Relaxed structures: Hf5C4N

Films of Hf5C4N with (100) faces were cut to different thicknesses. Each has the bulk's composition, and bare surfaces. Indices refer to the conventional cell of the ordered crystal (C2/m). On the cubic axes of the simpler crystal in which C and N aren't told apart, (100) is of the type {211}. The in-plane lattice was held at the bulk's, and all atoms relaxed.

Hf5C4N (C2/m), relaxed in PBEsol:
{"group": "C2/m", "cell": {"a": 10.761, "b": 3.246, "c": 7.947, "beta": 119.48}, "sites": [["C", "4i", 0.0998, 0.5, 0.3982], ["C", "4i", 0.2002, 0, 0.8022], ["Hf", "2c", 0, 0, 0.5], ["Hf", "4i", 0.1006, 0.5, 0.8988], ["Hf", "4i", 0.1999, 0, 0.3004], ["N", "2a", 0, 0, 0]]}

The (100) surface of Hf5C4N (C2/m), 4.7 Å film, relaxed in r2SCAN:
10
Lattice="8.0003 0 0 0 3.2681 0 0 0 16.7509" pbc="T T F"
C 0.001 1.634 6.645
Hf 3.977 1.634 6.808
Hf 1.137 0 7.188
C 5.147 0 7.52
N 2.665 1.634 8.375
Hf 6.665 1.634 8.375
C 0.184 0 9.231
Hf 4.194 0 9.562
Hf 1.354 1.634 9.943
C 5.329 1.634 10.106

The (100) surface of Hf5C4N (C2/m), 4.7 Å film, relaxed in PBEsol:
10
Lattice="7.9466 0 0 0 3.246 0 0 0 16.7509" pbc="T T F"
C 0.016 1.623 6.651
Hf 3.951 1.623 6.782
Hf 1.169 0 7.242
C 5.128 0 7.506
N 2.647 1.623 8.375
Hf 6.621 1.623 8.375
C 0.167 0 9.245
Hf 4.126 0 9.509
Hf 1.344 1.623 9.969
C 5.278 1.623 10.1

The (100) surface of Hf5C4N (C2/m), 9.4 Å film, relaxed in r2SCAN:
20
Lattice="8.0003 0 0 0 3.2681 0 0 0 21.4349" pbc="T T F"
C 0.12 1.634 6.707
Hf 3.949 1.634 6.69
Hf 1.195 0 7.405
C 5.139 0 7.375
Hf 6.691 1.634 8.265
N 2.735 1.634 8.38
C 0 0 9.284
Hf 4.011 0 9.355
Hf 1.318 1.634 10.287
C 5.329 1.634 10.261
Hf 6.678 0 11.148
C 2.667 0 11.174
Hf 3.984 1.634 12.08
C 7.995 1.634 12.151
N 5.261 0 13.055
Hf 1.305 0 13.17
Hf 6.801 1.634 14.03
C 2.857 1.634 14.06
Hf 4.047 0 14.745
C 7.876 0 14.728

The (100) surface of Hf5C4N (C2/m), 9.4 Å film, relaxed in PBEsol:
20
Lattice="7.9466 0 0 0 3.246 0 0 0 21.4349" pbc="T T F"
C 0.104 1.623 6.718
Hf 3.92 1.623 6.711
Hf 1.193 0 7.444
C 5.117 0 7.394
Hf 6.63 1.623 8.3
N 2.699 1.623 8.389
C -0.001 0 9.291
Hf 3.98 0 9.364
Hf 1.311 1.623 10.288
C 5.295 1.623 10.259
Hf 6.631 0 11.147
C 2.648 0 11.176
Hf 3.962 1.623 12.071
C 7.943 1.623 12.144
N 5.243 0 13.046
Hf 1.312 0 13.135
C 2.826 1.623 14.041
Hf 6.749 1.623 13.991
Hf 4.022 0 14.724
C 7.838 0 14.717

The (100) surface of Hf5C4N (C2/m), 14.1 Å film, relaxed in r2SCAN:
30
Lattice="8.0003 0 0 0 3.2681 0 0 0 26.1189" pbc="T T F"
C 0.12 1.634 6.689
Hf 3.934 1.634 6.687
Hf 1.206 0 7.377
C 5.135 0 7.369
Hf 6.694 1.634 8.231
N 2.729 1.634 8.386
C 0.002 0 9.262
Hf 4.029 0 9.366
Hf 1.338 1.634 10.225
C 5.32 1.634 10.257
Hf 6.693 0 11.124
C 2.673 0 11.178
Hf 3.99 1.634 12.141
C 7.986 1.634 12.114
Hf 1.33 0 13.059
N 5.331 0 13.059
C 2.675 1.634 14.005
Hf 6.671 1.634 13.978
C 7.988 0 14.941
Hf 3.968 0 14.994
Hf 1.323 1.634 15.894
C 5.341 1.634 15.862
Hf 6.632 0 16.753
C 2.659 0 16.857
N 7.932 1.634 17.732
Hf 3.967 1.634 17.888
Hf 1.455 0 18.742
C 5.526 0 18.749
C 2.541 1.634 19.43
Hf 6.727 1.634 19.432

The (100) surface of Hf5C4N (C2/m), 14.1 Å film, relaxed in PBEsol:
30
Lattice="7.9466 0 0 0 3.246 0 0 0 26.1189" pbc="T T F"
C 0.101 1.623 6.72
Hf 3.909 1.623 6.72
Hf 1.199 0 7.43
C 5.112 0 7.404
Hf 6.633 1.623 8.287
N 2.699 1.623 8.406
C 7.944 0 9.287
Hf 3.993 0 9.387
Hf 1.325 1.623 10.25
C 5.287 1.623 10.27
Hf 6.642 0 11.149
C 2.653 0 11.189
Hf 3.965 1.623 12.145
C 7.933 1.623 12.122
Hf 1.321 0 13.059
N 5.295 0 13.059
C 2.656 1.623 13.997
Hf 6.625 1.623 13.974
C 7.937 0 14.93
Hf 3.948 0 14.969
C 5.302 1.623 15.849
Hf 1.317 1.623 15.869
Hf 6.597 0 16.731
C 2.645 0 16.832
N 7.89 1.623 17.713
Hf 3.956 1.623 17.832
Hf 1.444 0 18.689
C 5.477 0 18.715
C 2.542 1.623 19.399
Hf 6.68 1.623 19.399

The (100) surface of Hf5C4N (C2/m), 18.7 Å film, relaxed in r2SCAN:
40
Lattice="8.0003 0 0 0 3.2681 0 0 0 30.8029" pbc="T T F"
C 0.116 1.634 6.669
Hf 3.93 1.634 6.669
Hf 1.199 0 7.358
C 5.137 0 7.353
Hf 6.689 1.634 8.22
N 2.729 1.634 8.37
C 0.001 0 9.247
Hf 4.028 0 9.345
Hf 1.336 1.634 10.204
C 5.32 1.634 10.24
Hf 6.691 0 11.113
C 2.673 0 11.163
Hf 3.993 1.634 12.11
C 7.987 1.634 12.101
Hf 1.328 0 13.029
N 5.332 0 13.055
C 2.679 1.634 13.988
Hf 6.683 1.634 13.983
Hf 3.99 0 14.936
C 7.976 0 14.932
Hf 1.336 1.634 15.867
C 5.35 1.634 15.871
C 2.647 0 16.815
Hf 6.643 0 16.82
N 7.995 1.634 17.748
Hf 3.998 1.634 17.774
Hf 1.333 0 18.693
C 5.339 0 18.702
C 2.653 1.634 19.64
Hf 6.635 1.634 19.69
C 0.006 0 20.563
Hf 3.99 0 20.599
Hf 1.298 1.634 21.458
C 5.325 1.634 21.556
N 2.598 0 22.433
Hf 6.637 0 22.583
C 0.189 1.634 23.45
Hf 4.127 1.634 23.445
Hf 1.396 0 24.134
C 5.21 0 24.134

The (100) surface of Hf5C4N (C2/m), 18.7 Å film, relaxed in PBEsol:
40
Lattice="7.9466 0 0 0 3.246 0 0 0 30.8029" pbc="T T F"
C 0.103 1.623 6.716
Hf 3.908 1.623 6.718
Hf 1.197 0 7.431
C 5.115 0 7.401
Hf 6.631 1.623 8.289
N 2.7 1.623 8.404
C 7.945 0 9.288
Hf 3.991 0 9.383
Hf 1.324 1.623 10.247
C 5.288 1.623 10.266
C 2.653 0 11.191
Hf 6.64 0 11.152
Hf 3.968 1.623 12.133
C 7.934 1.623 12.124
Hf 1.32 0 13.05
N 5.298 0 13.067
C 2.658 1.623 13.996
Hf 6.633 1.623 13.992
Hf 3.966 0 14.937
C 7.926 0 14.937
Hf 1.324 1.623 15.866
C 5.311 1.623 15.866
C 2.632 0 16.807
Hf 6.604 0 16.811
N 7.939 1.623 17.736
Hf 3.971 1.623 17.753
Hf 1.323 0 18.67
C 5.303 0 18.679
C 2.637 1.623 19.612
Hf 6.597 1.623 19.651
C 0.002 0 20.536
Hf 3.966 0 20.556
Hf 1.299 1.623 21.42
C 5.292 1.623 21.515
N 2.591 0 22.399
Hf 6.606 0 22.514
C 0.176 1.623 23.402
Hf 4.093 1.623 23.372
Hf 1.382 0 24.085
C 5.188 0 24.087
